Relaxed structures: SnSi4C3Ge2

In SnSi4C3Ge2, every Sn atom was replaced by Hf or Pb. Each began in the structure of SnSi4C3Ge2, and the atoms and the lattice relaxed within its symmetry.

SnSi4C3Ge2 (I-4m2), relaxed in SCAN (VASP):
{"group": "I-4m2", "cell": {"a": 3.47, "c": 25.28}, "sites": [["C", "2b", 0, 0, 0.5], ["C", "4e", 0, 0, 0.3028], ["Ge", "4e", 0, 0, 0.0992], ["Si", "4f", 0, 0.5, 0.0397], ["Si", "4f", 0, 0.5, 0.6587], ["Sn", "2c", 0, 0.5, 0.25]]}

SnSi4C3Ge2 (I-4m2), relaxed in PBE (CP2K):
{"group": "I-4m2", "cell": {"a": 3.495, "c": 25.662}, "sites": [["C", "2b", 0, 0, 0.5], ["C", "4e", 0, 0, 0.3029], ["Ge", "4e", 0, 0, 0.099], ["Si", "4f", 0, 0.5, 0.0391], ["Si", "4f", 0, 0.5, 0.6592], ["Sn", "2c", 0, 0.5, 0.25]]}

HfSi4C3Ge2 (I-4m2), relaxed in PBE (CP2K):
{"group": "I-4m2", "cell": {"a": 3.424, "c": 26.143}, "sites": [["C", "2b", 0, 0, 0.5], ["C", "4e", 0, 0, 0.3006], ["Ge", "4e", 0, 0, 0.1009], ["Hf", "2c", 0, 0.5, 0.25], ["Si", "4f", 0, 0.5, 0.0386], ["Si", "4f", 0, 0.5, 0.6655]]}

PbSi4C3Ge2 (I-4m2), relaxed in SCAN (VASP):
{"group": "I-4m2", "cell": {"a": 3.496, "c": 25.592}, "sites": [["C", "2b", 0, 0, 0.5], ["C", "4e", 0, 0, 0.3074], ["Ge", "4e", 0, 0, 0.0974], ["Pb", "2c", 0, 0.5, 0.25], ["Si", "4f", 0, 0.5, 0.039], ["Si", "4f", 0, 0.5, 0.656]]}

PbSi4C3Ge2 (I-4m2), relaxed in PBE (CP2K):
{"group": "I-4m2", "cell": {"a": 3.524, "c": 26.029}, "sites": [["C", "2b", 0, 0, 0.5], ["C", "4e", 0, 0, 0.3081], ["Ge", "4e", 0, 0, 0.097], ["Pb", "2c", 0, 0.5, 0.25], ["Si", "4f", 0, 0.5, 0.0384], ["Si", "4f", 0, 0.5, 0.6562]]}

PbSi4C3Ge2 (I-4m2), held on the lattice of SnSi4C3Ge2, relaxed in PBEsol (VASP):
{"group": "I-4m2", "cell": {"a": 3.455, "c": 25.399}, "sites": [["C", "2b", 0, 0, 0.5], ["C", "4e", 0, 0, 0.3072], ["Ge", "4e", 0, 0, 0.0973], ["Pb", "2c", 0, 0.5, 0.25], ["Si", "4f", 0, 0.5, 0.038], ["Si", "4f", 0, 0.5, 0.657]]}

PbSi4C3Ge2 (I-4m2), held on the lattice of SnSi4C3Ge2, relaxed in PBE (CP2K):
{"group": "I-4m2", "cell": {"a": 3.495, "c": 25.658}, "sites": [["C", "2b", 0, 0, 0.5], ["C", "4e", 0, 0, 0.3081], ["Ge", "4e", 0, 0, 0.097], ["Pb", "2c", 0, 0.5, 0.25], ["Si", "4f", 0, 0.5, 0.0382], ["Si", "4f", 0, 0.5, 0.6563]]}
